Relaxed structures: GaB5N3P3

Hydrostatic pressure was applied to GaB5N3P3. The atoms and the lattice relaxed at each pressure.

GaB5N3P3 (P-6m2), at 0.5 GPa, relaxed in rev-vdW-DF2 (VASP):
{"group": "P-6m2", "cell": {"a": 3.031, "c": 19.62}, "sites": [["B", "1e", "2/3", "1/3", 0], ["B", "2g", 0, 0, 0.1645], ["B", "2i", "2/3", "1/3", 0.3294], ["Ga", "1b", 0, 0, 0.5], ["N", "1d", "1/3", "2/3", 0.5], ["N", "2h", "1/3", "2/3", 0.1642], ["P", "1a", 0, 0, 0], ["P", "2g", 0, 0, 0.3229]]}

GaB5N3P3 (P-6m2), at 1 GPa, relaxed in rev-vdW-DF2 (VASP):
{"group": "P-6m2", "cell": {"a": 3.028, "c": 19.354}, "sites": [["B", "1e", "2/3", "1/3", 0], ["B", "2g", 0, 0, 0.1648], ["B", "2i", "2/3", "1/3", 0.33], ["Ga", "1b", 0, 0, 0.5], ["N", "1d", "1/3", "2/3", 0.5], ["N", "2h", "1/3", "2/3", 0.1644], ["P", "1a", 0, 0, 0], ["P", "2g", 0, 0, 0.3224]]}

GaB5N3P3 (P-6m2), at 1.5 GPa, relaxed in rev-vdW-DF2 (VASP):
{"group": "P-6m2", "cell": {"a": 3.026, "c": 19.115}, "sites": [["B", "1e", "2/3", "1/3", 0], ["B", "2g", 0, 0, 0.1651], ["B", "2i", "2/3", "1/3", 0.3307], ["Ga", "1b", 0, 0, 0.5], ["N", "1d", "1/3", "2/3", 0.5], ["N", "2h", "1/3", "2/3", 0.1646], ["P", "1a", 0, 0, 0], ["P", "2g", 0, 0, 0.3215]]}

GaB5N3P3 (P-6m2), at 2 GPa, relaxed in rev-vdW-DF2 (VASP):
{"group": "P-6m2", "cell": {"a": 3.023, "c": 18.909}, "sites": [["B", "1e", "2/3", "1/3", 0], ["B", "2g", 0, 0, 0.1654], ["B", "2i", "2/3", "1/3", 0.3314], ["Ga", "1b", 0, 0, 0.5], ["N", "1d", "1/3", "2/3", 0.5], ["N", "2h", "1/3", "2/3", 0.1647], ["P", "1a", 0, 0, 0], ["P", "2g", 0, 0, 0.3209]]}
